Trigonal Mg6SSe4Te from first principles

This crystal was derived from Cd6SSe4Te (P3m1; itself made from CdSe by substitution) by replacing Cd by Mg.

We optimised the atoms and lattice with plane-wave PBE in our DFT code, keeping the symmetry. We then ran the hybrid HSE03 (our DFT code) and r2SCAN (GPAW) on the result. For comparison we relaxed it with the machine-learned potential MACE-MPA-0.

Computing times, on virtual CPUs of a shared Intel Xeon (Granite Rapids) server
Method | k-points | One run
PBE (our DFT code) | 7×7×1 | 85 s on 1 CPU
r2SCAN (GPAW) | 7×7×1 | not given
HSE03 (our DFT code) | 4×4×1 | 5.9 min on 1 CPU
MACE-MPA-0 | n/a | under 1 s on 1 CPU
One run is the wall time to compute the 12-atom cell from scratch, at fixed geometry with those k-points, plus any analysis of its bands, orbitals and charges, which differs between methods.

Spin-orbit coupling is left out of the properties listed below, though the crystal holds Te. The formation energy's elemental references include the S8 molecule.

The crystal is trigonal (P3m1). Its primitive cell in POSCAR format:
Mg6SSe4Te
1.0
2.14 3.7066 0
-4.28 0 0
0 0 20.726
S Se Mg Te
1 4 6 1
Direct
0.6667 0.3333 0.1271
0.3333 0.6667 0.2832
0.6667 0.3333 0.4479
0.3333 0.6667 0.969
0.6667 0.3333 0.8042
0.3333 0.6667 0.1577
0.6667 0.3333 0.3222
0.3333 0.6667 0.4868
0.6667 0.3333 0.6787
0.3333 0.6667 0.8435
0.6667 0.3333 0.0084
0.3333 0.6667 0.623

Property | Method and value
Band gap (eV) | PBE gives 1.53, HSE03 gives 2.18, r2SCAN gives 2.13
Formation energy (eV/atom) | PBE gives −1.207, MACE-MPA-0 gives −1.212
Volume per atom (Å³) | PBE gives 27.40, MACE-MPA-0 gives 27.60
Bulk modulus (GPa) | PBE gives 44, MACE-MPA-0 gives 46
Harmonic-mean electron mass (m_e) | PBE gives 0.206
Harmonic-mean hole mass (m_e) | PBE gives 0.51

In PBE the gap is direct; the valence edge is mainly Te p; the conduction edge is mainly Mg s.

At 0 K, PBE finds no imaginary vibration at the zone centre.